Crystal record: Ta2W3N5 (P-6m2)

This crystal was modelled from V2W3N5 (P-6m2; itself made from WN by substitution) by replacing V by Ta.

VASP relaxed the cell in PBE, with PBE PAW potentials (N, Ta_pv, W_sv), a 520 eV cutoff, Gaussian smearing of 0.1 eV. A copy was also relaxed with the machine-learned potential PET-OMat-S and rSCAN (VASP).

Computing times, on virtual CPUs of a shared server
Method | k-points | One run
PBE (VASP) | 13×13×2 | 3.3 min on 1 CPU
rSCAN (VASP) | 13×13×2 | 4.1 min on 4 CPUs
PET-OMat-S | n/a | under 1 s on 1 CPU
One run is the wall time to compute the 10-atom cell from scratch, at fixed geometry with those k-points, plus any analysis of its bands, orbitals and charges, which differs between methods.

The density of states is a broadened average over interpolated bands, and can be 20% or more from the value at the Fermi level itself.

{"space_group": "P-6m2 (No. 187)", "abc_angstrom": [2.908, 2.908, 14.476], "angles": [90, 90, 120], "sites": [["N", "1e", 0.6667, 0.3333, 0], ["N", "2i", 0.6667, 0.3333, 0.201], ["N", "2i", 0.6667, 0.3333, 0.397], ["Ta", "2g", 0, 0, 0.1009], ["W", "2g", 0, 0, 0.3011], ["W", "1b", 0, 0, 0.5]]}

Property | PBE | PET-OMat-S | rSCAN
Formation energy (eV/atom) | −0.496 | −0.591 | −0.668
Volume per atom (Å³) | 10.60 | 10.62 | 10.38
Bulk modulus (GPa) | n/a | 341 | n/a
Density of states at E_F (states/eV per atom) | 0.35 | n/a | 0.34

It has no band gap in PBE, and the states at the Fermi level are mainly W d.

At 0 K, PET-OMat-S finds no imaginary vibration in a supercell of 40 atoms.